Ho9V4B (Cmcm)

The starting structure is that of Zr9W4B (P63/mmc), with Zr replaced by Ho, and W replaced by V.

VASP relaxed the atoms and the lattice in PBE, with PBE PAW potentials (B, V_pv, Ho_3), a 520 eV cutoff, Gaussian smearing of 0.1 eV and 4×4×3 k-points along the computed cell's own vectors. The spins are collinear and spin–orbit coupling is left out, so no moment has an orbital part. An atom's moment is the part within a sphere round it, so the atoms' moments needn't add up to the cell's. In a test, such moments on V to Ni lay typically 0.2 to 0.4 μB from measured ordered moments. In a test, a search of spin orders like the one below ended with antiparallel spins for three in four known antiferromagnets, and with parallel ones for seven in eight ferromagnets.

Computing times, on virtual CPUs of a shared Intel Xeon server
Method | k-points | Work | Runs | Total CPU time
PBE (VASP) | 4×4×3 | 1 cell of 28 atoms, relaxed | 12 | 33 h
A total includes any relaxation, mostly from another method's geometry, and further runs for band edges, spin states, other properties or references, whose cells and meshes can differ.

The 4f electrons of Ho are frozen in the core, as in Ho³⁺, so no computed moment includes theirs. By Hund's rules the free ion has 10 μB, from spin and orbit together, and a crystal's field can lower that. The PBE formation energy is against the pure elements, each relaxed by the same method, and has no fitted corrections. In a test on known compounds, such values lay typically 0.05 eV per atom from measured enthalpies, and over 0.18 in one case of ten.

Net spin moment of the 28-atom cell, without the 4f electrons of Ho: PBE gives 0.31 μB
Formation energy: PBE gives 0.159 eV/atom
Volume: PBE gives 23.92 Å³ per atom

In PBE the state given has antiparallel spins that don't cancel, and no gap or one of under 0.1 eV. Its spins started with sizes of 2.5 μB on V. The crystal was first relaxed from a start with parallel spins, and two other patterns of signs were then tried at that geometry. The lower lay 2 meV per atom of V below the first state, so it was relaxed in its turn and is the one given. The first had antiparallel spins that don't cancel, with a net moment of 1.28 μB for this cell. So small a difference leaves the true order open. The relaxation kept the symmetry of the atoms and their starting spins. Any distortions of under 0.02 Å were then averaged out. The crystal started in the space group P63/mmc and ended in Cmcm. That change may belong to this one state at 0 K, and need not be seen in a sample.

As the formation energy is positive, the crystal is unstable against its elements in this method.

The crystal is orthorhombic (Cmcm). Its 28-atom cell in extended XYZ format, in Å:
28
Lattice="9.0767 0.0249 0 -4.5168 7.8233 0 0 0 9.4182" pbc="T T T"
B 0.018 5.226 2.355
B 4.542 2.622 7.064
V 7.825 0.696 2.355
V 4.516 6.429 2.355
V 1.157 0.668 2.355
V -3.266 7.152 7.064
V 0.044 1.419 7.064
V 3.402 7.18 7.064
V 0 0 4.709
V 0 0 0
Ho -1.716 6.217 4.116
Ho 0.009 3.229 4.116
Ho 1.728 6.213 4.138
Ho 6.276 1.632 5.302
Ho 4.551 4.62 5.302
Ho 2.832 1.635 5.281
Ho 6.276 1.632 8.825
Ho 4.551 4.62 8.825
Ho 2.832 1.635 8.847
Ho -1.716 6.217 0.593
Ho 0.009 3.229 0.593
Ho 1.728 6.213 0.571
Ho 2.874 3.61 2.355
Ho 4.563 0.684 2.355
Ho 6.224 3.594 2.355
Ho 1.686 4.239 7.064
Ho -0.003 7.164 7.064
Ho -1.664 4.255 7.064

Spin moments in μB, without the 4f electrons of Ho, in the same order of atoms:
PBE: 0.00 0.00 1.04 1.04 −0.62 1.04 1.04 −0.62 −1.33 −1.33 0.02 0.02 −0.02 0.02 0.02 −0.02 0.02 0.02 −0.02 0.02 0.02 −0.02 −0.03 −0.03 0.01 −0.03 −0.03 0.01